Relaxed structures: Cs2SnBr3I3

Biaxial strain was applied to Cs2SnBr3I3 in the (001) plane. Positive strain is tensile. The atoms and the rest of the lattice relaxed, so that the only stress is the imposed one.

Cs2SnBr3I3 (Fmm2), +0.75% biaxial strain in the (001) plane, relaxed in PBE (VASP):
{"group": "Fmm2", "cell": {"a": 11.685, "b": 11.81, "c": 11.685}, "sites": [["Br", "4a", 0, 0, 0.7692], ["Br", "8c", 0, 0.227, 0.9968], ["Cs", "8b", 0.25, 0.25, 0.2494], ["I", "4a", 0, 0, 0.2453], ["I", "8d", 0.2474, 0, 0.998], ["Sn", "4a", 0, 0, 0.9972]]}

Cs2SnBr3I3 (Fmm2), +1.5% biaxial strain in the (001) plane, relaxed in PBE (VASP):
{"group": "Fmm2", "cell": {"a": 11.772, "b": 11.898, "c": 11.596}, "sites": [["Br", "4a", 0, 0, 0.7678], ["Br", "8c", 0, 0.2256, 0.9968], ["Cs", "8b", 0.25, 0.25, 0.2493], ["I", "4a", 0, 0, 0.247], ["I", "8d", 0.2458, 0, 0.9979], ["Sn", "4a", 0, 0, 0.9972]]}

Cs2SnBr3I3 (Fmm2), +2.25% biaxial strain in the (001) plane, relaxed in PBE (VASP):
{"group": "Fmm2", "cell": {"a": 11.859, "b": 11.986, "c": 11.506}, "sites": [["Br", "4a", 0, 0, 0.7663], ["Br", "8c", 0, 0.2241, 0.9968], ["Cs", "8b", 0.25, 0.25, 0.2492], ["I", "4a", 0, 0, 0.2487], ["I", "8d", 0.2441, 0, 0.9978], ["Sn", "4a", 0, 0, 0.9973]]}

Cs2SnBr3I3 (Fmm2), +2.25% biaxial strain in the (001) plane, other dimensions held, relaxed in PBE (VASP):
{"group": "Fmm2", "cell": {"a": 11.859, "b": 11.986, "c": 11.773}, "sites": [["Br", "4a", 0, 0, 0.7709], ["Br", "8c", 0, 0.2239, 0.9967], ["Cs", "8b", 0.25, 0.25, 0.2497], ["I", "4a", 0, 0, 0.2437], ["I", "8d", 0.2442, 0, 0.9977], ["Sn", "4a", 0, 0, 0.9971]]}
